Relaxed structures: Nb5Si3

In Nb5Si3, one Si atom in 12 was replaced by Li, Ni or Cu. All runs used one cell of 32 atoms, in which the atoms and the lattice relaxed.

Li substituting for Si in Nb5Si3 (P63/mcm), 1 in 12, relaxed in r2SCAN:
{"group": "Amm2", "cell": {"a": 10.473, "b": 13.248, "c": 7.488}, "sites": [["Li", "2b", 0.5, 0, 0.5767], ["Nb", "2a", 0, 0, 0.255], ["Nb", "2b", 0.5, 0, 0.1957], ["Nb", "4c", 0.2623, 0, 0.7706], ["Nb", "4d", 0, 0.1267, 0.8808], ["Nb", "4e", 0.5, 0.1243, 0.8681], ["Nb", "8f", 0.1249, 0.1653, 0.5033], ["Nb", "8f", 0.2428, 0.1259, 0.1269], ["Nb", "8f", 0.3747, 0.1689, 0.4981], ["Si", "2a", 0, 0, 0.6137], ["Si", "4c", 0.2577, 0, 0.4006], ["Si", "4d", 0, 0.1978, 0.2015], ["Si", "4e", 0.5, 0.1966, 0.1933], ["Si", "8f", 0.2495, 0.1969, 0.804]]}

Li substituting for Si in Nb5Si3 (P63/mcm), 1 in 12, relaxed in PBEsol:
{"group": "Amm2", "cell": {"a": 10.401, "b": 13.167, "c": 7.441}, "sites": [["Li", "2b", 0.5, 0, 0.5781], ["Nb", "2a", 0, 0, 0.2516], ["Nb", "2b", 0.5, 0, 0.1959], ["Nb", "4c", 0.2602, 0, 0.7715], ["Nb", "4d", 0, 0.126, 0.8802], ["Nb", "4e", 0.5, 0.1244, 0.8689], ["Nb", "8f", 0.1251, 0.1654, 0.5029], ["Nb", "8f", 0.2441, 0.1258, 0.1268], ["Nb", "8f", 0.3751, 0.1686, 0.4988], ["Si", "2a", 0, 0, 0.6118], ["Si", "4c", 0.2572, 0, 0.4008], ["Si", "4d", 0, 0.1978, 0.2009], ["Si", "4e", 0.5, 0.1967, 0.1939], ["Si", "8f", 0.2497, 0.197, 0.8041]]}

Li substituting for Si in Nb5Si3 (P63/mcm), 1 in 12, relaxed in r2SCAN+rVV10:
{"group": "Amm2", "cell": {"a": 10.448, "b": 13.223, "c": 7.473}, "sites": [["Li", "2b", 0.5, 0, 0.5771], ["Nb", "2a", 0, 0, 0.2538], ["Nb", "2b", 0.5, 0, 0.1966], ["Nb", "4c", 0.2616, 0, 0.7713], ["Nb", "4d", 0, 0.1264, 0.8806], ["Nb", "4e", 0.5, 0.1243, 0.8683], ["Nb", "8f", 0.125, 0.1654, 0.5032], ["Nb", "8f", 0.2431, 0.1257, 0.1266], ["Nb", "8f", 0.3748, 0.1688, 0.4982], ["Si", "2a", 0, 0, 0.6131], ["Si", "4c", 0.2576, 0, 0.4009], ["Si", "4d", 0, 0.1979, 0.2014], ["Si", "4e", 0.5, 0.1967, 0.1935], ["Si", "8f", 0.2496, 0.1971, 0.8039]]}

Ni substituting for Si in Nb5Si3 (P63/mcm), 1 in 12, relaxed in r2SCAN:
{"group": "Amm2", "cell": {"a": 10.479, "b": 13.164, "c": 7.511}, "sites": [["Nb", "2a", 0, 0, 0.2568], ["Nb", "2b", 0.5, 0, 0.2436], ["Nb", "4c", 0.264, 0, 0.7564], ["Nb", "4d", 0, 0.1261, 0.8809], ["Nb", "4e", 0.5, 0.1264, 0.8654], ["Nb", "8f", 0.1254, 0.1657, 0.5022], ["Nb", "8f", 0.2416, 0.1253, 0.1246], ["Nb", "8f", 0.3758, 0.1682, 0.4984], ["Ni", "2b", 0.5, 0, 0.5882], ["Si", "2a", 0, 0, 0.6141], ["Si", "4c", 0.2552, 0, 0.3964], ["Si", "4d", 0, 0.1979, 0.201], ["Si", "4e", 0.5, 0.1943, 0.1914], ["Si", "8f", 0.2504, 0.1967, 0.8033]]}

Ni substituting for Si in Nb5Si3 (P63/mcm), 1 in 12, relaxed in PBEsol:
{"group": "Amm2", "cell": {"a": 10.412, "b": 13.069, "c": 7.475}, "sites": [["Nb", "2a", 0, 0, 0.255], ["Nb", "2b", 0.5, 0, 0.2456], ["Nb", "4c", 0.2617, 0, 0.7554], ["Nb", "4d", 0, 0.1256, 0.8799], ["Nb", "4e", 0.5, 0.1256, 0.8672], ["Nb", "8f", 0.1253, 0.166, 0.5017], ["Nb", "8f", 0.2435, 0.1249, 0.1243], ["Nb", "8f", 0.376, 0.1678, 0.4991], ["Ni", "2b", 0.5, 0, 0.5918], ["Si", "2a", 0, 0, 0.6122], ["Si", "4c", 0.2543, 0, 0.3962], ["Si", "4d", 0, 0.1977, 0.2], ["Si", "4e", 0.5, 0.1948, 0.1926], ["Si", "8f", 0.2505, 0.1968, 0.8031]]}

Ni substituting for Si in Nb5Si3 (P63/mcm), 1 in 12, relaxed in r2SCAN+rVV10:
{"group": "Amm2", "cell": {"a": 10.454, "b": 13.138, "c": 7.498}, "sites": [["Nb", "2a", 0, 0, 0.256], ["Nb", "2b", 0.5, 0, 0.2432], ["Nb", "4c", 0.2631, 0, 0.7571], ["Nb", "4d", 0, 0.1259, 0.8805], ["Nb", "4e", 0.5, 0.126, 0.866], ["Nb", "8f", 0.1254, 0.1657, 0.5021], ["Nb", "8f", 0.2424, 0.1249, 0.1243], ["Nb", "8f", 0.3759, 0.168, 0.4986], ["Ni", "2b", 0.5, 0, 0.5887], ["Si", "2a", 0, 0, 0.6135], ["Si", "4c", 0.255, 0, 0.3968], ["Si", "4d", 0, 0.1979, 0.2008], ["Si", "4e", 0.5, 0.1945, 0.1918], ["Si", "8f", 0.2504, 0.1969, 0.8031]]}

Cu substituting for Si in Nb5Si3 (P63/mcm), 1 in 12, relaxed in r2SCAN:
{"group": "Amm2", "cell": {"a": 10.488, "b": 13.222, "c": 7.484}, "sites": [["Cu", "2b", 0.5, 0, 0.5814], ["Nb", "2a", 0, 0, 0.2576], ["Nb", "2b", 0.5, 0, 0.2147], ["Nb", "4c", 0.2658, 0, 0.7692], ["Nb", "4d", 0, 0.1269, 0.8808], ["Nb", "4e", 0.5, 0.1257, 0.8663], ["Nb", "8f", 0.125, 0.1653, 0.503], ["Nb", "8f", 0.2412, 0.1247, 0.1249], ["Nb", "8f", 0.3752, 0.1681, 0.4975], ["Si", "2a", 0, 0, 0.615], ["Si", "4c", 0.2555, 0, 0.3993], ["Si", "4d", 0, 0.1977, 0.2015], ["Si", "4e", 0.5, 0.1958, 0.1916], ["Si", "8f", 0.2498, 0.1974, 0.8031]]}

Cu substituting for Si in Nb5Si3 (P63/mcm), 1 in 12, relaxed in PBEsol:
{"group": "Amm2", "cell": {"a": 10.411, "b": 13.039, "c": 7.509}, "sites": [["Cu", "2b", 0.5, 0, 0.6038], ["Nb", "2a", 0, 0, 0.2545], ["Nb", "2b", 0.5, 0, 0.2497], ["Nb", "4c", 0.2521, 0, 0.7541], ["Nb", "4d", 0, 0.1265, 0.8755], ["Nb", "4e", 0.5, 0.1263, 0.8732], ["Nb", "8f", 0.1251, 0.1666, 0.5001], ["Nb", "8f", 0.2471, 0.1242, 0.1229], ["Nb", "8f", 0.3757, 0.1678, 0.5], ["Si", "2a", 0, 0, 0.6098], ["Si", "4c", 0.2529, 0, 0.3946], ["Si", "4d", 0, 0.1966, 0.197], ["Si", "4e", 0.5, 0.1957, 0.1958], ["Si", "8f", 0.2509, 0.197, 0.8024]]}

Cu substituting for Si in Nb5Si3 (P63/mcm), 1 in 12, relaxed in r2SCAN+rVV10:
{"group": "Amm2", "cell": {"a": 10.463, "b": 13.195, "c": 7.47}, "sites": [["Cu", "2b", 0.5, 0, 0.5814], ["Nb", "2a", 0, 0, 0.2564], ["Nb", "2b", 0.5, 0, 0.2147], ["Nb", "4c", 0.2654, 0, 0.7688], ["Nb", "4d", 0, 0.1264, 0.8811], ["Nb", "4e", 0.5, 0.1254, 0.8665], ["Nb", "8f", 0.1251, 0.1653, 0.503], ["Nb", "8f", 0.2417, 0.1247, 0.125], ["Nb", "8f", 0.3753, 0.1681, 0.4976], ["Si", "2a", 0, 0, 0.6144], ["Si", "4c", 0.2554, 0, 0.3995], ["Si", "4d", 0, 0.1979, 0.2016], ["Si", "4e", 0.5, 0.1959, 0.1918], ["Si", "8f", 0.2498, 0.1974, 0.8031]]}
